Monoclinic Sr3CaCo2O6 from first principles

The starting structure is that of Sr3CaCu2O6 (Cm), with Cu replaced by Co.

VASP relaxed the atoms and the lattice in PBE+U, with PBE PAW potentials (O, Ca_pv, Co, Sr_sv), a 520 eV cutoff, Gaussian smearing of 0.05 eV, U = 3.32 eV on Co d and 4×4×3 k-points along the computed cell's own vectors. r2SCAN was run once at that geometry, with no U, from the same starting spins. The spins are collinear and spin–orbit coupling is left out, so no moment has an orbital part. An atom's moment is the part within a sphere round it, so the atoms' moments needn't add up to the cell's. In a test, such moments on V to Ni lay typically 0.2 to 0.4 μB from measured ordered moments. In a test, a search of spin orders like the one below ended with antiparallel spins for three in four known antiferromagnets, and with parallel ones for seven in eight ferromagnets.

Computing times, on virtual CPUs of a shared Intel Xeon server
Method | k-points | Work | Runs | Total CPU time
PBE+U (VASP) | 4×4×3 | 1 cell of 24 atoms, relaxed | 19 | 19 h
r2SCAN (VASP) | 4×4×3 | 1 cell of 24 atoms, fixed geometry | 1 | 2.5 h
A total includes any relaxation, mostly from another method's geometry, and further runs for band edges, spin states, other properties or references, whose cells and meshes can differ.

The PBE+U formation energy is against the pure elements, each relaxed by the same method but with no U on Co. It includes the fitted corrections of Wang et al. (2021) that the Materials Project uses: −0.687 eV for each O and −1.638 eV for each Co. In a test on known compounds, such values lay typically 0.05 eV per atom from measured enthalpies, and over 0.18 in one case of ten. It doesn't show whether the crystal is stable against other compounds.

Property | Method and value
Net spin moment of the 24-atom cell | PBE+U gives 0.00 μB, r2SCAN gives 0.01 μB
Formation energy | PBE+U gives −2.477 eV/atom
Volume | PBE+U gives 14.59 Å³ per atom

In PBE+U the state given has antiparallel spins that cancel, and a gap at the computed k-points. Its spins started with sizes of 4 μB on Co. The cell was doubled to hold this order. The crystal was first relaxed from a start with parallel spins, and two other patterns of signs were then tried at that geometry. The lower lay 67 meV per atom of Co below the first state, so it was relaxed in its turn and is the one given. The first had parallel spins, with a net moment of 12.00 μB for this cell. An order that wasn't tried may lie lower. The relaxation kept the symmetry of the atoms and their starting spins. Any distortions of under 0.02 Å were then averaged out.

The crystal is monoclinic (Cm). Its 24-atom cell in extended XYZ format, in Å:
24
Lattice="-6.784 1.8943 -0.0503 1.8864 0 -6.7979 0 -7.5773 0" pbc="T T T"
O -3.829 -3.789 -2.889
O -2.837 -3.789 -6.274
O -1.031 -5.683 -4.034
O -2.021 -5.683 -0.467
O 0.931 -3.789 -3.467
O 1.861 -3.789 -6.759
O -3.829 0 -2.889
O -2.837 0 -6.274
O -1.031 -1.894 -4.034
O -2.021 -1.894 -0.467
O 0.931 0 -3.467
O 1.861 0 -6.759
Ca -0.527 -3.789 -5.629
Ca -0.527 0 -5.629
Co 1.85 -5.683 -6.742
Co 0.947 -5.683 -3.466
Co 1.85 -1.894 -6.742
Co 0.947 -1.894 -3.466
Sr -1.424 -3.789 -2.227
Sr -4.413 -5.683 -1.205
Sr -3.439 -5.683 -4.628
Sr -1.424 0 -2.227
Sr -4.413 -1.894 -1.205
Sr -3.439 -1.894 -4.628

Spin moments in μB, in the same order of atoms:
PBE+U: −0.05 0.05 −0.06 0.06 0.00 0.00 0.05 −0.05 0.06 −0.06 0.00 0.00 0.01 −0.01 2.56 −2.56 −2.56 2.55 0.00 0.00 0.00 0.00 0.00 0.00
r2SCAN: −0.06 0.06 −0.07 0.08 0.00 0.00 0.06 −0.06 0.07 −0.08 0.00 0.00 0.01 −0.01 2.50 −2.50 −2.51 2.51 0.00 0.00 0.00 0.00 0.00 0.00